Computed properties of Ba2Pd4AuSb3 (P-4m2)

The starting structure is a calculated one from the Alexandria database (agm004535727).

Method
r2SCAN: meta-GGA DFT (our DFT code), gave the structure
HSE06: hybrid DFT (our DFT code), relaxed for itself
PBEsol: plane-wave DFT (our DFT code), relaxed for itself
SevenNet-l3i5: machine-learned potential, relaxed for itself

Computing times, on virtual CPUs of a shared Intel Xeon server
Method | k-points | One run
r2SCAN (our DFT code) | 7×7×3 | 3 min on 1 CPU
r2SCAN (VASP) | 7×7×3 | not given
PBEsol (our DFT code) | 7×7×3 | 2.3 min on 1 CPU
r2SCAN+SOC (our DFT code) | 7×7×3 | 4.9 min on 2 CPUs
HSE06 (our DFT code) | 7×7×3 | 2.2 min on 8 CPUs
SevenNet-l3i5 | n/a | under 1 s on 1 CPU
One run is the wall time to compute the 10-atom cell from scratch, at fixed geometry with those k-points, plus any analysis of its bands, orbitals and charges, which differs between methods.

HSE06 tends to make a metal's bands too wide and its moments too large, so a GGA is often nearer to measurement. The density of states is a broadened average over interpolated bands, and can be 20% or more from the value at the Fermi level itself.

Structure
The crystal is tetragonal (P-4m2). Its primitive cell in extended XYZ format, in Å:
10
Lattice="4.7534 0 0 0 4.7534 0 0 0 10.6139" pbc="T T T"
Pd 0 0 0
Pd 2.377 2.377 0
Pd 0 2.377 6.629
Pd 2.377 0 3.985
Sb 0 0 5.307
Sb 0 2.377 9.307
Sb 2.377 0 1.307
Ba 0 2.377 2.692
Ba 2.377 0 7.922
Au 2.377 2.377 5.307

Properties
Property | Method and value
Formation energy (eV/atom) | r2SCAN gives −0.808, HSE06 gives −0.883, PBEsol gives −0.747, SevenNet-l3i5 gives −0.748
Volume per atom (Å³) | r2SCAN gives 23.98, HSE06 gives 23.85, PBEsol gives 23.15, SevenNet-l3i5 gives 24.61
Density of states at E_F (states/eV per atom) | r2SCAN gives 0.48, HSE06 gives 0.41, PBEsol gives 0.49
Highest phonon at Γ (cm⁻¹) | PBEsol gives 179, SevenNet-l3i5 gives 145

It has no band gap in r2SCAN, and the states at the Fermi level are mainly Sb p and Pd d. It has none in HSE06 either.

Stability
At 0 K, PBEsol finds it unstable, with imaginary vibration at the zone centre (down to 26i cm⁻¹).